Relaxed structures: BaBr2F8

One point defect at a time was put into BaBr2F8: F vacancy (site 3 of 4); Ba vacancy (12-fold site); Ba vacancy (8-fold site). The perfect cell has 44 atoms. Its lattice was held, and the atoms relaxed.

BaBr2F8 (I-4), relaxed in r2SCAN:
{"group": "I-4", "cell": {"a": 9.678, "c": 8.006}, "sites": [["Ba", "2a", 0, 0, 0], ["Ba", "2c", 0, 0.5, 0.25], ["Br", "8g", 0.158, 0.7764, 0.6346], ["F", "8g", 0.0157, 0.1793, 0.7304], ["F", "8g", 0.059, 0.2252, 0.2529], ["F", "8g", 0.0853, 0.6173, 0.5325], ["F", "8g", 0.1597, 0.755, 0.0434]]}

BaBr2F8 (I-4), relaxed in r2SCAN+rVV10:
{"group": "I-4", "cell": {"a": 9.569, "c": 7.834}, "sites": [["Ba", "2a", 0, 0, 0], ["Ba", "2c", 0, 0.5, 0.25], ["Br", "8g", 0.1583, 0.7771, 0.6315], ["F", "8g", 0.0189, 0.1818, 0.7271], ["F", "8g", 0.0505, 0.221, 0.2618], ["F", "8g", 0.0921, 0.6096, 0.5372], ["F", "8g", 0.1568, 0.7509, 0.0382]]}

A neutral F vacancy (site 3 of 4) in BaBr2F8 (I-4), 44-atom cell, spin-polarized, relaxed in r2SCAN:
43
Lattice="0 0 -8.006 0 9.6778 0 9.6778 0 0" pbc="T T T"
Ba 9.637 0.031 -7.995
F 7.232 1.436 -7.567
F 2.572 8.324 -7.569
F 8.712 3.904 -7.484
Br 2.713 6.474 -7.023
Br 7.024 3.248 -6.876
F 2.225 0.93 -6.251
F 3.048 4.746 -6.336
F 5.315 2.709 -6.187
Ba 4.79 9.636 -6.24
F 6.65 4.94 -6.148
F 7.419 8.828 -6.106
F 4.571 7.025 -5.864
F 0.229 8.055 -5.852
F 9.453 1.638 -5.763
Br 1.448 2.226 -5.071
Br 8.277 7.509 -4.999
F 3.193 2.683 -4.402
F 6.627 7.039 -4.182
Ba 4.789 4.916 -4.115
F 3.248 9.086 -4.095
F 6.038 0.598 -3.963
F 0.604 3.523 -3.973
F 9.191 6.223 -3.942
F 6.976 3.157 -3.704
F 2.569 6.479 -3.654
Br 7.398 1.443 -2.957
Br 2.121 8.18 -2.91
F 1.568 0.167 -2.159
F 7.971 9.468 -2.181
F 8.775 2.246 -1.863
F 4.91 3.132 -1.895
F 2.67 4.425 -1.882
F 4.784 6.585 -1.904
Ba 9.673 4.798 -1.77
F 7.017 5.228 -1.848
F 0.935 7.326 -1.597
Br 3.243 2.718 -1.157
Br 6.45 6.925 -1.1
F 3.919 1.08 -0.525
F 1.403 2.513 -0.479
F 8.249 7.133 -0.353
F 5.805 8.567 -0.444

A neutral F vacancy (site 3 of 4) in BaBr2F8 (I-4), 44-atom cell, spin-polarized, relaxed in PBEsol:
43
Lattice="0 0 -8.0129 0 9.7453 0 9.7453 0 0" pbc="T T T"
F 7.529 1.579 -7.73
F 8.725 4.091 -7.748
F 2.428 8.288 -7.616
Br 2.71 6.475 -7.024
Br 7.173 3.303 -6.946
F 3.158 4.771 -6.328
F 5.609 2.576 -6.101
F 6.702 4.957 -6.142
Ba 4.811 9.664 -6.052
F 0.118 8.074 -5.97
F 7.448 9.16 -5.955
F 2.301 0.672 -5.924
F 9.649 1.656 -5.827
F 4.547 7.084 -5.847
Br 1.558 2.241 -5.1
Br 8.231 7.618 -5.089
F 3.291 2.717 -4.384
F 0.734 3.772 -4.345
F 9.068 6.122 -4.29
F 6.586 7.219 -4.209
Ba 4.87 4.982 -4.139
F 5.939 0.829 -3.754
F 3.55 8.893 -3.809
F 7.213 3.326 -3.605
F 2.556 6.327 -3.606
Br 7.502 1.517 -2.958
Br 2.16 8.061 -2.871
F 7.982 9.578 -2.231
F 9.131 2.156 -2.097
Ba 9.569 4.78 -2.133
F 1.637 9.739 -2.143
F 7.064 5.477 -1.927
F 4.743 6.639 -1.918
F 4.823 3.363 -1.849
F 0.715 7.274 -1.796
F 2.34 4.283 -1.686
Br 6.384 7.094 -1.089
Br 3.248 2.707 -1.019
F 4.137 1.187 -0.339
F 8.124 7.44 -0.316
F 5.641 8.647 -0.327
F 1.558 2.163 -0.247
Ba 9.722 9.734 -0.035

A neutral F vacancy (site 3 of 4) in BaBr2F8 (I-4), 44-atom cell, spin-polarized, relaxed in r2SCAN+rVV10:
43
Lattice="0 0 -7.8336 0 9.5686 0 9.5686 0 0" pbc="T T T"
Ba 9.532 0.023 -7.823
F 7.239 1.531 -7.558
F 2.365 8.096 -7.536
F 8.667 3.957 -7.399
Br 2.557 6.283 -6.908
Br 6.987 3.288 -6.785
F 2.963 4.585 -6.177
F 5.301 2.689 -6.087
F 6.592 4.959 -6.005
Ba 4.733 9.515 -5.96
F 2.093 0.558 -5.867
F 4.426 6.893 -5.829
F 7.408 9.044 -5.81
F 0.175 7.854 -5.717
F 9.35 1.718 -5.627
Br 1.495 2.152 -4.951
Br 8.071 7.463 -4.899
F 3.292 2.446 -4.302
F 0.855 3.721 -4.129
F 8.772 5.919 -4.081
F 6.355 7.168 -4.104
Ba 4.722 4.841 -4.009
F 5.826 0.817 -3.703
F 3.592 8.786 -3.701
F 7.076 3.246 -3.647
F 2.391 6.308 -3.573
Br 7.385 1.495 -2.915
Br 2.103 8.068 -2.845
F 7.839 9.374 -2.157
F 1.669 0.195 -2.118
F 8.992 2.157 -2.033
Ba 0.014 4.763 -1.877
F 4.933 3.04 -1.838
F 2.67 4.332 -1.844
F 6.919 5.187 -1.794
F 4.662 6.534 -1.831
F 0.567 7.384 -1.838
Br 3.263 2.648 -1.073
Br 6.335 6.869 -1.021
F 3.889 1.017 -0.394
F 1.47 2.426 -0.333
F 5.726 8.51 -0.344
F 8.098 7.097 -0.232

A neutral Ba vacancy (12-fold site) in BaBr2F8 (I-4), 44-atom cell, spin-polarized, relaxed in r2SCAN:
{"group": "P-4", "cell": {"a": 9.678, "c": 8.006}, "sites": [["Ba", "1d", 0.5, 0.5, 0.5], ["Ba", "2g", 0, 0.5, 0.2457], ["Br", "4h", 0.1542, 0.7784, 0.6151], ["Br", "4h", 0.2936, 0.335, 0.8704], ["F", "4h", 0.0206, 0.183, 0.6869], ["F", "4h", 0.0488, 0.22, 0.3092], ["F", "4h", 0.0964, 0.6041, 0.5381], ["F", "4h", 0.1351, 0.3826, 0.9958], ["F", "4h", 0.1519, 0.7041, 0.0514], ["F", "4h", 0.2588, 0.3382, 0.4671], ["F", "4h", 0.2848, 0.5456, 0.2578], ["F", "4h", 0.3161, 0.5152, 0.7746]]}

A neutral Ba vacancy (12-fold site) in BaBr2F8 (I-4), 44-atom cell, spin-polarized, relaxed in PBEsol:
{"group": "P-4", "cell": {"a": 9.745, "c": 8.013}, "sites": [["Ba", "1d", 0.5, 0.5, 0.5], ["Ba", "2g", 0, 0.5, 0.2285], ["Br", "4h", 0.1553, 0.7717, 0.6073], ["Br", "4h", 0.2954, 0.3331, 0.8673], ["F", "4h", 0.018, 0.1856, 0.6794], ["F", "4h", 0.0644, 0.228, 0.3027], ["F", "4h", 0.0925, 0.6036, 0.5186], ["F", "4h", 0.1312, 0.383, 0.9784], ["F", "4h", 0.1506, 0.7058, 0.0543], ["F", "4h", 0.2718, 0.3362, 0.4748], ["F", "4h", 0.2841, 0.5379, 0.2469], ["F", "4h", 0.3208, 0.5114, 0.7735]]}

A neutral Ba vacancy (12-fold site) in BaBr2F8 (I-4), 44-atom cell, spin-polarized, relaxed in r2SCAN+rVV10:
{"group": "P-4", "cell": {"a": 9.569, "c": 7.834}, "sites": [["Ba", "1d", 0.5, 0.5, 0.5], ["Ba", "2g", 0, 0.5, 0.2545], ["Br", "4h", 0.1545, 0.7811, 0.62], ["Br", "4h", 0.2898, 0.3358, 0.8734], ["F", "4h", 0.0216, 0.1828, 0.6965], ["F", "4h", 0.0404, 0.2179, 0.3109], ["F", "4h", 0.0996, 0.6016, 0.5495], ["F", "4h", 0.1256, 0.3824, 0.9927], ["F", "4h", 0.1514, 0.7103, 0.0472], ["F", "4h", 0.2532, 0.3411, 0.4683], ["F", "4h", 0.2857, 0.5437, 0.2513], ["F", "4h", 0.3156, 0.5191, 0.7791]]}

A neutral Ba vacancy (8-fold site) in BaBr2F8 (I-4), 44-atom cell, spin-polarized, relaxed in r2SCAN:
{"group": "P-4", "cell": {"a": 9.678, "c": 8.006}, "sites": [["Ba", "1c", 0.5, 0.5, 0], ["Ba", "2g", 0, 0.5, 0.243], ["Br", "4h", 0.1553, 0.2708, 0.8782], ["Br", "4h", 0.2201, 0.6619, 0.6197], ["F", "4h", 0.0186, 0.6845, 0.9711], ["F", "4h", 0.0579, 0.7246, 0.5228], ["F", "4h", 0.0886, 0.1134, 0.792], ["F", "4h", 0.1653, 0.2615, 0.2802], ["F", "4h", 0.177, 0.4881, 0.5214], ["F", "4h", 0.2221, 0.4458, 0.9859], ["F", "4h", 0.2363, 0.6644, 0.215], ["F", "4h", 0.3844, 0.5858, 0.7142]]}

A neutral Ba vacancy (8-fold site) in BaBr2F8 (I-4), 44-atom cell, spin-polarized, relaxed in PBEsol:
{"group": "P-4", "cell": {"a": 9.745, "c": 8.013}, "sites": [["Ba", "1c", 0.5, 0.5, 0], ["Ba", "2g", 0, 0.5, 0.2482], ["Br", "4h", 0.1584, 0.2707, 0.8834], ["Br", "4h", 0.2233, 0.6619, 0.6193], ["F", "4h", 0.0124, 0.6762, 0.9767], ["F", "4h", 0.0647, 0.7295, 0.5218], ["F", "4h", 0.0852, 0.1153, 0.8003], ["F", "4h", 0.1669, 0.2691, 0.2809], ["F", "4h", 0.1749, 0.4903, 0.5211], ["F", "4h", 0.2301, 0.6641, 0.2104], ["F", "4h", 0.2307, 0.4421, 0.9844], ["F", "4h", 0.3839, 0.5811, 0.7149]]}

A neutral Ba vacancy (8-fold site) in BaBr2F8 (I-4), 44-atom cell, spin-polarized, relaxed in r2SCAN+rVV10:
{"group": "P-4", "cell": {"a": 9.569, "c": 7.834}, "sites": [["Ba", "1c", 0.5, 0.5, 0], ["Ba", "2g", 0, 0.5, 0.2415], ["Br", "4h", 0.1543, 0.2703, 0.8704], ["Br", "4h", 0.2192, 0.6629, 0.6233], ["F", "4h", 0.0231, 0.6878, 0.9624], ["F", "4h", 0.0494, 0.7202, 0.532], ["F", "4h", 0.0938, 0.1073, 0.7855], ["F", "4h", 0.1609, 0.2586, 0.2755], ["F", "4h", 0.1791, 0.4855, 0.5263], ["F", "4h", 0.218, 0.4504, 0.9778], ["F", "4h", 0.2397, 0.661, 0.2205], ["F", "4h", 0.3915, 0.5933, 0.7095]]}
